Relaxed structures: Pd2Au3

Films of Pd2Au3 with (100) faces were cut to different thicknesses. Each has the bulk's composition, and bare surfaces. Indices refer to the conventional cell of the ordered crystal (C2/m). On the cubic axes of the simpler crystal in which Pd and Au aren't told apart, (100) is of the type {211}. The in-plane lattice was held at the bulk's, and all atoms relaxed.

The (100) surface of Pd2Au3 (C2/m), 4.0 Å film, relaxed in PBEsol (GPAW) (doubtful):
5
Lattice="6.9448 0 0 0 2.863 0 0 0 16.2633" pbc="T T F"
Au 4.361 1.431 6.846
Pd 6.68 0 7.094
Au 2.332 0 8.132
Pd 4.929 0 9.169
Au 0.303 1.431 9.417

The (100) surface of Pd2Au3 (C2/m), 8.1 Å film, relaxed in PBEsol (GPAW):
10
Lattice="6.9448 0 0 0 2.863 0 0 0 20.3117" pbc="T T F"
Pd 6.855 0 6.633
Au 4.605 1.431 7.295
Au 2.325 0 8.045
Au 0.012 1.431 8.957
Pd 4.616 0 9.771
Pd 2.38 1.431 10.541
Au 0.039 0 11.354
Au 4.671 1.431 12.267
Au 2.391 0 13.017
Pd 0.141 1.431 13.678

The (100) surface of Pd2Au3 (C2/m), 12.1 Å film, relaxed in PBEsol (GPAW):
15
Lattice="6.9448 0 0 0 2.863 0 0 0 24.3601" pbc="T T F"
Pd 6.834 0 6.647
Au 4.588 1.431 7.276
Au 2.307 0 8.013
Au 0.004 1.431 8.978
Pd 4.613 0 9.742
Pd 2.365 1.431 10.51
Au 0.045 0 11.407
Au 4.664 1.431 12.18
Au 2.338 0 12.953
Pd 0.018 1.431 13.851
Pd 4.715 0 14.618
Au 2.379 1.431 15.382
Au 0.076 0 16.347
Au 4.74 1.431 17.084
Pd 2.494 0 17.713
